BaSrO4 (Amm2)

BaSrO4 was modelled from SrO2 (I4/mmm) by relaxing it anew from a structure of space group Pnma, then making a 1 + 1 superlattice of Sr and Ba (001) planes.

Method
Structure relaxed by PBEsol in the program VASP. Also run on that structure: the hybrid HSE06 (PySCF) and TPSS (Quantum ESPRESSO). Relaxed separately: the machine-learned potential SevenNet-0.

Computing times, on virtual CPUs of a shared server
Method | k-points | One run
PBEsol (VASP) | 6×6×5 | not given
TPSS (Quantum ESPRESSO) | 6×6×5 | 3.8 min on 4 CPUs
HSE06 (PySCF) | 3×3×3 | not given
SevenNet-0 | n/a | under 1 s on 1 CPU
One run is the wall time to compute the 6-atom cell from scratch, at fixed geometry with those k-points, plus any analysis of its bands, orbitals and charges, which differs between methods.

The HSE06 k-mesh misses a band edge, which was reached by a step of 0.27 eV along the PBEsol bands. In PBEsol, the conduction edge lies off the points of symmetry and was only roughly located, which at times puts the electron mass 10% or more off.

Structure
The crystal is orthorhombic (Amm2). Its primitive cell in POSCAR format:
BaSrO4
1.0
4.8866 0.3058 0
-1.8514 4.5326 0
0 0 5.0514
O Ba Sr
4 1 1
Direct
0.7314 0.0098 0.25
0.9902 0.2686 0.25
0.2637 0.9999 0.75
0.0001 0.7363 0.75
0.1841 0.8159 0.25
0.8305 0.1695 0.75

Ba has 8 O at 2.54 to 2.68 Å; Sr has 8 O at 2.51 to 2.64 Å.

Properties
Property | Method and value
Band gap (eV) | PBEsol gives 2.33, HSE06 gives 4.09, TPSS gives 2.79
Formation energy (eV/atom) | PBEsol gives −1.909, SevenNet-0 gives −1.845
Volume per atom (Å³) | PBEsol gives 19.12, SevenNet-0 gives 20.07
Bulk modulus (GPa) | SevenNet-0 gives 49
Harmonic-mean electron mass (m_e) | PBEsol gives 1.015

In PBEsol the gap is indirect; the valence edge is mainly O p.

Stability
At 0 K, SevenNet-0 finds no imaginary vibration in a supercell of 48 atoms.